Al6As3Sb2Bi (C2/m)

This crystal was modelled from Sc6As3Sb2Bi (C2/m) by replacing Sc by Al.

Structure relaxed by r2SCAN in the program VASP. Also run on that structure: BEEF-vdW (VASP). Relaxed separately: the machine-learned potential SevenNet-0.

Computing times, on virtual CPUs of a shared AMD EPYC server
Method | k-points | One run
r2SCAN (VASP) | 8×4×8 | 4.1 min on 6 CPUs
BEEF-vdW (VASP) | 8×4×8 | 6.9 min on 2 CPUs
SevenNet-0 | n/a | under 1 s on 1 CPU
One run is the wall time to compute the 12-atom cell from scratch, at fixed geometry with those k-points, plus any analysis of its bands, orbitals and charges, which differs between methods.

BEEF-vdW is a GGA with nonlocal correlation for dispersion forces, fitted with surface chemistry in mind. The density of states is a broadened average over interpolated bands, and can be 20% or more from the value at the Fermi level itself.

Method | Formation energy (eV/atom) | Volume per atom (Å³) | Bulk modulus (GPa) | Density of states within 0.4 eV of E_F (states/eV per atom)
r2SCAN | −0.071 | 21.16 | n/a | 0.36
SevenNet-0 | −0.092 | 21.60 | 62 | n/a
BEEF-vdW | n/a | n/a | n/a | 0.40

It has no band gap in r2SCAN.

At 0 K, SevenNet-0 finds no imaginary vibration in a supercell of 24 atoms.

{"space_group": "C2/m (No. 12)", "abc_angstrom": [17.304, 3.823, 8.024], "angles": [90, 106.87, 90], "sites": [["Al", "4i", 0.1618, 0, 0.5975], ["Al", "4i", 0.1768, 0, 0.0672], ["Al", "4i", 0.4938, 0, 0.2761], ["As", "2c", 0, 0, 0.5], ["As", "4i", 0.3336, 0, 0.1688], ["Sb", "4i", 0.6655, 0, 0.3311], ["Bi", "2a", 0, 0, 0]]}